Relaxed structures: Ba2Te3

Films of Ba2Te3 with (110) faces were cut to different thicknesses. Each has the bulk's composition, and bare surfaces. The in-plane lattice was held at the bulk's, and all atoms relaxed.

Ba2Te3 (I41md), relaxed in PBE (GPAW):
{"group": "I4_1md", "cell": {"a": 6.592, "c": 18.172}, "sites": [["Ba", "4a", 0, 0, 0.2971], ["Ba", "4a", 0, 0, 0.6917], ["Te", "4a", 0, 0, 0.4962], ["Te", "8b", 0, 0.214, 0.1139]]}

The (110) surface of Ba2Te3 (I41md), 4.7 Å film, relaxed in PBE (GPAW):
10
Lattice="9.3226 0 0 -4.6613 9.0863 0 0 0 17.3405" pbc="T T F"
Te 2.812 2.067 7.291
Te 5.579 6.749 7.29
Te 1.865 8.951 7.816
Ba 5.986 3.322 8.268
Ba 2.404 5.494 8.267
Ba 0.073 0.951 9.073
Ba -1.006 7.865 9.072
Te -0.466 4.408 9.524
Te 5.142 6.61 10.049
Te 3.248 2.206 10.05

The (110) surface of Ba2Te3 (I41md), 7.0 Å film, relaxed in PBE (GPAW):
15
Lattice="9.3226 0 0 -4.6613 9.0863 0 0 0 19.6785" pbc="T T F"
Te 1.134 2.071 6.89
Te 2.255 8.927 7.308
Ba 2.443 5.538 7.59
Ba 7.026 3.169 7.867
Te 3.359 2.393 8.581
Te 5.686 6.309 8.894
Ba 0 0.427 9.839
Te 0 4.957 9.839
Ba 0 8.465 9.839
Te 3.636 6.309 10.784
Te 5.963 2.393 11.098
Ba 2.297 3.169 11.811
Ba -2.443 5.538 12.088
Te -2.255 8.927 12.37
Te 8.189 2.071 12.789

The (110) surface of Ba2Te3 (I41md), 9.4 Å film, relaxed in PBE (GPAW):
20
Lattice="9.3226 0 0 -4.6613 9.0863 0 0 0 22.0165" pbc="T T F"
Te 1.528 2.327 6.574
Te 2.18 8.859 7.28
Ba 2.506 5.547 7.66
Ba 6.606 3.016 7.864
Te 3.282 2.347 8.774
Ba 0.277 0.468 9.351
Te -0.314 4.855 9.471
Te 6.113 6.144 9.566
Ba 0.01 8.299 9.964
Te 3.451 6.76 10.806
Te 5.781 2.217 11.21
Ba 2.34 3.756 12.052
Te 2.017 0.312 12.545
Te 8.444 1.6 12.451
Ba -2.054 5.011 12.665
Te 0.951 6.891 13.242
Ba 4.275 7.559 14.153
Ba 4.837 1.004 14.357
Te 4.51 4.316 14.737
Te -0.803 6.87 15.442
